Relaxed structures: Mg2IrCu3

One point defect at a time was put into Mg2IrCu3: Ir-on-Cu antisite; Mg-on-Ir antisite; B interstitial. The perfect cell has 24 atoms. Its lattice was held, and the atoms relaxed.

Mg2IrCu3 (R-3m), relaxed in PBEsol (VASP):
{"group": "R-3m", "cell": {"a": 4.82, "c": 12.855}, "sites": [["Cu", "9d", 0, 0.5, 0.5], ["Ir", "3a", 0, 0, 0], ["Mg", "6c", 0, 0, 0.3721]]}

A neutral Ir-on-Cu antisite in Mg2IrCu3 (R-3m), 24-atom cell, relaxed in r2SCAN (VASP):
{"group": "C2/m", "cell": {"a": 10.27, "b": 9.64, "c": 7.043, "beta": 94.98}, "sites": [["Cu", "2a", 0, 0, 0], ["Cu", "4f", 0.25, 0.25, 0.5], ["Cu", "8j", 0.1256, 0.3742, 0.2589], ["Cu", "8j", 0.1264, 0.1242, 0.2496], ["Ir", "2b", 0, 0.5, 0], ["Ir", "4h", 0, 0.2468, 0.5], ["Ir", "4i", 0.2493, 0, 0.9972], ["Mg", "4i", 0.1192, 0.5, 0.633], ["Mg", "4i", 0.1209, 0, 0.6299], ["Mg", "8j", 0.1238, 0.2487, 0.8747]]}

A neutral Ir-on-Cu antisite in Mg2IrCu3 (R-3m), 24-atom cell, relaxed in PBEsol (VASP):
{"group": "C2/m", "cell": {"a": 10.218, "b": 9.64, "c": 7.024, "beta": 94.59}, "sites": [["Cu", "2a", 0, 0, 0], ["Cu", "4f", 0.25, 0.25, 0.5], ["Cu", "8j", 0.1256, 0.374, 0.258], ["Cu", "8j", 0.1264, 0.1243, 0.2497], ["Ir", "2b", 0, 0.5, 0], ["Ir", "4h", 0, 0.247, 0.5], ["Ir", "4i", 0.2493, 0, 0.9976], ["Mg", "4i", 0.1197, 0.5, 0.632], ["Mg", "4i", 0.1214, 0, 0.6292], ["Mg", "8j", 0.124, 0.2488, 0.8744]]}

A neutral Ir-on-Cu antisite in Mg2IrCu3 (R-3m), 24-atom cell, relaxed in LDA (SIESTA):
{"group": "C2/m", "cell": {"a": 10.107, "b": 9.519, "c": 6.942, "beta": 94.72}, "sites": [["Cu", "2a", 0, 0, 0], ["Cu", "4f", 0.25, 0.25, 0.5], ["Cu", "8j", 0.1258, 0.1243, 0.2501], ["Cu", "8j", 0.1269, 0.3741, 0.2582], ["Ir", "2b", 0, 0.5, 0], ["Ir", "4h", 0, 0.2476, 0.5], ["Ir", "4i", 0.2481, 0, 0.9977], ["Mg", "4i", 0.1209, 0.5, 0.6306], ["Mg", "4i", 0.122, 0, 0.628], ["Mg", "8j", 0.124, 0.2491, 0.8746]]}

A neutral Mg-on-Ir antisite in Mg2IrCu3 (R-3m), 24-atom cell, relaxed in r2SCAN (VASP):
{"group": "R-3m", "cell": {"a": 9.64, "c": 12.947}, "sites": [["Cu", "18g", 0, 0.2509, 0.5], ["Cu", "18h", 0.0834, 0.1667, 0.1673], ["Ir", "9e", 0, 0.5, 0], ["Mg", "3a", 0, 0, 0], ["Mg", "6c", 0, 0, 0.3781], ["Mg", "18h", 0.0155, 0.5078, 0.3742]]}

A neutral Mg-on-Ir antisite in Mg2IrCu3 (R-3m), 24-atom cell, relaxed in PBEsol (VASP):
{"group": "R-3m", "cell": {"a": 9.64, "c": 12.855}, "sites": [["Cu", "18g", 0, 0.2512, 0.5], ["Cu", "18h", 0.0833, 0.1666, 0.1678], ["Ir", "9e", 0, 0.5, 0], ["Mg", "3a", 0, 0, 0], ["Mg", "6c", 0, 0, 0.3782], ["Mg", "18h", 0.0153, 0.5076, 0.3743]]}

A neutral Mg-on-Ir antisite in Mg2IrCu3 (R-3m), 24-atom cell, relaxed in LDA (SIESTA):
{"group": "R-3m", "cell": {"a": 9.519, "c": 12.723}, "sites": [["Cu", "18g", 0, 0.2512, 0.5], ["Cu", "18h", 0.0833, 0.1666, 0.1664], ["Ir", "9e", 0, 0.5, 0], ["Mg", "3a", 0, 0, 0], ["Mg", "6c", 0, 0, 0.3781], ["Mg", "18h", 0.0146, 0.5073, 0.3751]]}

A neutral B interstitial in Mg2IrCu3 (R-3m), 24-atom cell, relaxed in r2SCAN (VASP):
25
Lattice="-4.8201 2.7829 -4.3157 4.8201 2.7829 -4.3157 0 -5.5658 -4.3157" pbc="T T T"
Ir -0.002 0.001 -12.821
Cu -1.157 0.668 -10.782
Cu 0.022 -1.445 -10.635
Cu 1.262 0.703 -10.635
Mg -2.4 -1.411 -9.17
Mg 0.023 2.784 -9.17
Mg 2.441 -1.409 -9.121
Mg 0.012 -0.007 -8.32
Cu 1.276 -2.167 -6.696
Cu 2.515 -0.021 -6.696
Cu -1.176 -2.08 -6.558
Cu -2.404 0.006 -6.633
Cu -1.207 2.079 -6.633
Cu 1.214 2.059 -6.558
Cu 0.011 -4.16 -6.239
Cu 3.609 2.07 -6.239
Mg 0.243 -0.14 -5.478
Ir 2.434 -1.405 -4.45
Ir -2.066 -1.069 -4.304
Ir -0.108 2.324 -4.304
Mg 0.081 -2.729 -3.849
Mg 2.404 1.295 -3.849
Mg -2.658 1.534 -3.844
B -0.737 0.425 -3.596
Cu 1.188 -0.686 -2.235

A neutral B interstitial in Mg2IrCu3 (R-3m), 24-atom cell, relaxed in PBEsol (VASP):
25
Lattice="-4.8198 2.7827 -4.2848 4.8198 2.7827 -4.2848 0 -5.5655 -4.2848" pbc="T T T"
Ir 0.007 -0.004 -12.727
Cu -1.157 0.668 -10.706
Cu 0.02 -1.446 -10.562
Cu 1.262 0.706 -10.562
Mg -2.4 -1.414 -9.103
Mg 2.44 -1.409 -9.068
Mg 0.024 2.785 -9.103
Mg 0.009 -0.005 -8.263
Cu 1.275 -2.165 -6.65
Cu -2.405 0.012 -6.579
Cu 2.512 -0.022 -6.65
Cu -1.213 2.077 -6.579
Cu -1.178 -2.08 -6.516
Cu 1.213 2.06 -6.516
Cu 0.01 -4.154 -6.186
Cu 3.602 2.068 -6.186
Mg 0.239 -0.138 -5.442
Ir 2.428 -1.402 -4.421
Ir -2.064 -1.073 -4.275
Ir -0.103 2.324 -4.275
Mg 0.079 -2.732 -3.811
Mg 2.405 1.298 -3.811
Mg -2.642 1.525 -3.818
B -0.715 0.413 -3.551
Cu 1.172 -0.676 -2.244

A neutral B interstitial in Mg2IrCu3 (R-3m), 24-atom cell, relaxed in LDA (SIESTA):
25
Lattice="-4.7593 2.7478 -4.2412 4.7593 2.7478 -4.2412 0 -5.4955 -4.2412" pbc="T T T"
Ir 0.01 -0.006 -12.599
Cu -1.142 0.66 -10.595
Cu 0.019 -1.427 -10.459
Cu 1.245 0.696 -10.459
Mg -2.367 -1.401 -9.015
Mg 2.402 -1.387 -8.981
Mg 0.03 2.75 -9.015
Mg 0.012 -0.007 -8.176
Cu 1.259 -2.131 -6.582
Cu 2.475 -0.024 -6.582
Cu -1.167 -2.049 -6.464
Cu -2.381 0.016 -6.506
Cu 1.191 2.036 -6.464
Cu -1.205 2.054 -6.506
Cu 0.007 -4.086 -6.114
Cu 3.542 2.037 -6.114
Mg 0.227 -0.131 -5.405
Ir 2.392 -1.381 -4.374
Ir -2.041 -1.074 -4.238
Ir -0.091 2.305 -4.238
Mg 0.076 -2.701 -3.764
Mg 2.377 1.285 -3.764
Mg -2.591 1.496 -3.762
B -0.665 0.384 -3.499
Cu 1.145 -0.661 -2.224
